Relaxed structures: PbWO4

A uniaxial stress strained PbWO4 along [100]. Positive strain is tensile. The atoms and the rest of the lattice relaxed, so that the only stress is the imposed one.

PbWO4 (P21/c), relaxed in PBE (VASP):
{"group": "P2_1/c", "cell": {"a": 5.697, "b": 5.08, "c": 13.932, "beta": 109.68}, "sites": [["O", "4e", 0.093, 0.1147, 0.345], ["O", "4e", 0.2692, 0.5433, 0.4751], ["O", "4e", 0.3882, 0.058, 0.5569], ["O", "4e", 0.4764, 0.12, 0.8181], ["Pb", "4e", 0.1782, 0.2084, 0.1523], ["W", "4e", 0.3865, 0.2478, 0.4232]]}

PbWO4 (P21/c), -0.5% uniaxial strain along [100], relaxed in PBE (VASP):
{"group": "P2_1/c", "cell": {"a": 5.668, "b": 5.088, "c": 13.95, "beta": 109.65}, "sites": [["O", "4e", 0.0927, 0.1155, 0.3447], ["O", "4e", 0.2685, 0.5434, 0.4747], ["O", "4e", 0.3865, 0.0576, 0.5565], ["O", "4e", 0.4786, 0.1202, 0.8185], ["Pb", "4e", 0.1763, 0.2097, 0.1523], ["W", "4e", 0.3877, 0.2479, 0.4232]]}

PbWO4 (P21/c), +0.5% uniaxial strain along [100], relaxed in PBE (VASP):
{"group": "P2_1/c", "cell": {"a": 5.726, "b": 5.073, "c": 13.915, "beta": 109.73}, "sites": [["O", "4e", 0.0936, 0.1137, 0.345], ["O", "4e", 0.2699, 0.5429, 0.4755], ["O", "4e", 0.3894, 0.0579, 0.5572], ["O", "4e", 0.4745, 0.1194, 0.8177], ["Pb", "4e", 0.1797, 0.2073, 0.1521], ["W", "4e", 0.3856, 0.2477, 0.4231]]}

PbWO4 (P21/c), +1% uniaxial strain along [100], relaxed in PBE (VASP):
{"group": "P2_1/c", "cell": {"a": 5.754, "b": 5.066, "c": 13.9, "beta": 109.77}, "sites": [["O", "4e", 0.094, 0.1129, 0.3452], ["O", "4e", 0.2706, 0.5428, 0.4757], ["O", "4e", 0.3908, 0.0582, 0.5575], ["O", "4e", 0.4729, 0.1193, 0.8174], ["Pb", "4e", 0.1815, 0.2062, 0.152], ["W", "4e", 0.3846, 0.2475, 0.423]]}

PbWO4 (P21/c), +1% uniaxial strain along [100], other dimensions held, relaxed in PBE (VASP):
{"group": "P2_1/c", "cell": {"a": 5.754, "b": 5.08, "c": 13.947, "beta": 109.86}, "sites": [["O", "4e", 0.0939, 0.1129, 0.3454], ["O", "4e", 0.2703, 0.5423, 0.4753], ["O", "4e", 0.3909, 0.0585, 0.5572], ["O", "4e", 0.4738, 0.1206, 0.8181], ["Pb", "4e", 0.1831, 0.2073, 0.1521], ["W", "4e", 0.3842, 0.2473, 0.4232]]}
